Relaxed structures: RuAl2

Films of RuAl2 with (110) faces were cut to different thicknesses. Each has the bulk's composition, and bare surfaces. The in-plane lattice was held at the bulk's, and all atoms relaxed.

The (110) surface of RuAl2 (I4/mmm), 4.5 Å film, relaxed in r2SCAN (VASP):
6
Lattice="4.4145 0 0 -2.2073 4.2191 0 0 0 15.2272" pbc="T T F"
Al 0 1.331 6.487
Al 2.207 2.888 6.487
Ru 2.207 0 6.554
Ru 0 0 8.673
Al 2.207 1.331 8.74
Al 0 2.888 8.74

The (110) surface of RuAl2 (I4/mmm), 8.9 Å film, relaxed in r2SCAN (VASP):
12
Lattice="4.4145 0 0 -2.2073 4.2191 0 0 0 19.6817" pbc="T T F"
Al 0 1.36 6.5
Al 2.207 2.86 6.5
Ru 2.207 0 6.606
Al 2.207 1.333 8.736
Al 0 2.886 8.736
Ru 0 0 8.755
Ru 2.207 0 10.927
Al 0 1.333 10.946
Al 2.207 2.886 10.946
Ru 0 0 13.075
Al 2.207 1.36 13.181
Al 0 2.86 13.181

The (110) surface of RuAl2 (I4/mmm), 13.4 Å film, relaxed in r2SCAN (VASP):
18
Lattice="4.4145 0 0 -2.2073 4.2191 0 0 0 24.1362" pbc="T T F"
Al 0 1.356 6.515
Al 2.207 2.863 6.515
Ru 2.207 0 6.634
Ru 0 0 8.785
Al 2.207 1.335 8.753
Al 0 2.884 8.753
Ru 2.207 0 10.97
Al 0 1.342 10.963
Al 2.207 2.877 10.963
Ru 0 0 13.166
Al 2.207 1.342 13.173
Al 0 2.877 13.173
Ru 2.207 0 15.351
Al 0 1.335 15.383
Al 2.207 2.884 15.383
Ru 0 0 17.502
Al 2.207 1.356 17.622
Al 0 2.863 17.622

The (110) surface of RuAl2 (I4/mmm), 17.8 Å film, relaxed in r2SCAN (VASP):
24
Lattice="4.4145 0 0 -2.2073 4.2191 0 0 0 28.5907" pbc="T T F"
Al 0 1.355 6.528
Al 2.207 2.864 6.528
Ru 2.207 0 6.651
Ru 0 0 8.805
Al 2.207 1.334 8.767
Al 0 2.885 8.767
Ru 2.207 0 10.995
Al 0 1.341 10.978
Al 2.207 2.878 10.978
Ru 0 0 13.195
Al 2.207 1.342 13.19
Al 0 2.877 13.19
Ru 2.207 0 15.396
Al 0 1.342 15.4
Al 2.207 2.877 15.4
Ru 0 0 17.596
Al 2.207 1.341 17.613
Al 0 2.878 17.613
Ru 2.207 0 19.785
Al 0 1.334 19.824
Al 2.207 2.885 19.824
Ru 0 0 21.94
Al 2.207 1.355 22.063
Al 0 2.864 22.063
